Relaxed structures: Al6P5N

Biaxial strain was applied to Al6P5N in the (0001) plane. Positive strain is tensile. Indices refer to the conventional cell of the ordered crystal (P31m). The atoms and the rest of the lattice relaxed, so that the only stress is the imposed one.

Al6P5N (P31m), relaxed in LAK (VASP):
{"group": "P31m", "cell": {"a": 6.483, "c": 6.128}, "sites": [["Al", "1a", 0, 0, 0.0616], ["Al", "2b", "1/3", "2/3", 0.9934], ["Al", "3c", 0, 0.2867, 0.4881], ["N", "1a", 0, 0, 0.3805], ["P", "2b", "1/3", "2/3", 0.3786], ["P", "3c", 0, 0.3168, 0.8765]]}

Al6P5N (P31m), relaxed in PBE (SIESTA):
{"group": "P31m", "cell": {"a": 6.522, "c": 6.162}, "sites": [["Al", "1a", 0, 0, 0.0619], ["Al", "2b", "1/3", "2/3", 0.9931], ["Al", "3c", 0, 0.2868, 0.488], ["N", "1a", 0, 0, 0.3805], ["P", "2b", "1/3", "2/3", 0.3795], ["P", "3c", 0, 0.3162, 0.8761]]}

Al6P5N (P31m), -1.2% biaxial strain in the (0001) plane, relaxed in PBEsol (VASP):
{"group": "P31m", "cell": {"a": 6.376, "c": 6.131}, "sites": [["Al", "1a", 0, 0, 0.9339], ["Al", "2b", "1/3", "2/3", 0.0061], ["Al", "3c", 0, 0.2858, 0.5114], ["N", "1a", 0, 0, 0.6194], ["P", "2b", "1/3", "2/3", 0.6213], ["P", "3c", 0, 0.3146, 0.1258]]}

Al6P5N (P31m), -1.2% biaxial strain in the (0001) plane, relaxed in LAK (VASP):
{"group": "P31m", "cell": {"a": 6.405, "c": 6.158}, "sites": [["Al", "1a", 0, 0, 0.0634], ["Al", "2b", "1/3", "2/3", 0.9944], ["Al", "3c", 0, 0.287, 0.4892], ["N", "1a", 0, 0, 0.3802], ["P", "2b", "1/3", "2/3", 0.3774], ["P", "3c", 0, 0.3162, 0.8751]]}

Al6P5N (P31m), -1.2% biaxial strain in the (0001) plane, relaxed in PBE (SIESTA):
{"group": "P31m", "cell": {"a": 6.443, "c": 6.197}, "sites": [["Al", "1a", 0, 0, 0.064], ["Al", "2b", "1/3", "2/3", 0.9942], ["Al", "3c", 0, 0.287, 0.4892], ["N", "1a", 0, 0, 0.3802], ["P", "2b", "1/3", "2/3", 0.378], ["P", "3c", 0, 0.3154, 0.8746]]}

Al6P5N (P31m), +1.2% biaxial strain in the (0001) plane, relaxed in PBEsol (VASP):
{"group": "P31m", "cell": {"a": 6.531, "c": 6.054}, "sites": [["Al", "1a", 0, 0, 0.9383], ["Al", "2b", "1/3", "2/3", 0.0083], ["Al", "3c", 0, 0.2851, 0.5143], ["N", "1a", 0, 0, 0.6186], ["P", "2b", "1/3", "2/3", 0.618], ["P", "3c", 0, 0.3163, 0.1225]]}

Al6P5N (P31m), +1.2% biaxial strain in the (0001) plane, relaxed in LAK (VASP):
{"group": "P31m", "cell": {"a": 6.561, "c": 6.098}, "sites": [["Al", "1a", 0, 0, 0.0599], ["Al", "2b", "1/3", "2/3", 0.9924], ["Al", "3c", 0, 0.2865, 0.4872], ["N", "1a", 0, 0, 0.3807], ["P", "2b", "1/3", "2/3", 0.3798], ["P", "3c", 0, 0.3174, 0.8778]]}

Al6P5N (P31m), +1.2% biaxial strain in the (0001) plane, relaxed in PBE (SIESTA):
{"group": "P31m", "cell": {"a": 6.6, "c": 6.129}, "sites": [["Al", "1a", 0, 0, 0.94], ["Al", "2b", "1/3", "2/3", 0.008], ["Al", "3c", 0, 0.2866, 0.5132], ["N", "1a", 0, 0, 0.6191], ["P", "2b", "1/3", "2/3", 0.6192], ["P", "3c", 0, 0.3169, 0.1223]]}

Al6P5N (P31m), +2.4% biaxial strain in the (0001) plane, relaxed in PBEsol (VASP):
{"group": "P31m", "cell": {"a": 6.608, "c": 6.016}, "sites": [["Al", "1a", 0, 0, 0.0597], ["Al", "2b", "1/3", "2/3", 0.9905], ["Al", "3c", 0, 0.2848, 0.4844], ["N", "1a", 0, 0, 0.3818], ["P", "2b", "1/3", "2/3", 0.3835], ["P", "3c", 0, 0.317, 0.8791]]}

Al6P5N (P31m), +2.4% biaxial strain in the (0001) plane, relaxed in LAK (VASP):
{"group": "P31m", "cell": {"a": 6.639, "c": 6.07}, "sites": [["Al", "1a", 0, 0, 0.0583], ["Al", "2b", "1/3", "2/3", 0.9915], ["Al", "3c", 0, 0.2862, 0.4863], ["N", "1a", 0, 0, 0.381], ["P", "2b", "1/3", "2/3", 0.3807], ["P", "3c", 0, 0.3179, 0.8791]]}

Al6P5N (P31m), +2.4% biaxial strain in the (0001) plane, relaxed in PBE (SIESTA):
{"group": "P31m", "cell": {"a": 6.678, "c": 6.097}, "sites": [["Al", "1a", 0, 0, 0.0583], ["Al", "2b", "1/3", "2/3", 0.9909], ["Al", "3c", 0, 0.2863, 0.4857], ["N", "1a", 0, 0, 0.3813], ["P", "2b", "1/3", "2/3", 0.382], ["P", "3c", 0, 0.3175, 0.8791]]}

Al6P5N (P31m), +2.4% biaxial strain in the (0001) plane, other dimensions held, relaxed in PBEsol (VASP):
{"group": "P31m", "cell": {"a": 6.608, "c": 6.092}, "sites": [["Al", "1a", 0, 0, 0.0609], ["Al", "2b", "1/3", "2/3", 0.9913], ["Al", "3c", 0, 0.2849, 0.4857], ["N", "1a", 0, 0, 0.3813], ["P", "2b", "1/3", "2/3", 0.3817], ["P", "3c", 0, 0.3167, 0.8783]]}

Al6P5N (P31m), +2.4% biaxial strain in the (0001) plane, other dimensions held, relaxed in LAK (VASP):
{"group": "P31m", "cell": {"a": 6.639, "c": 6.128}, "sites": [["Al", "1a", 0, 0, 0.0589], ["Al", "2b", "1/3", "2/3", 0.9921], ["Al", "3c", 0, 0.2863, 0.4871], ["N", "1a", 0, 0, 0.3807], ["P", "2b", "1/3", "2/3", 0.3796], ["P", "3c", 0, 0.3178, 0.8786]]}

Al6P5N (P31m), +2.4% biaxial strain in the (0001) plane, other dimensions held, relaxed in PBE (SIESTA):
{"group": "P31m", "cell": {"a": 6.678, "c": 6.162}, "sites": [["Al", "1a", 0, 0, 0.059], ["Al", "2b", "1/3", "2/3", 0.9917], ["Al", "3c", 0, 0.2865, 0.4867], ["N", "1a", 0, 0, 0.3808], ["P", "2b", "1/3", "2/3", 0.3807], ["P", "3c", 0, 0.3173, 0.8784]]}
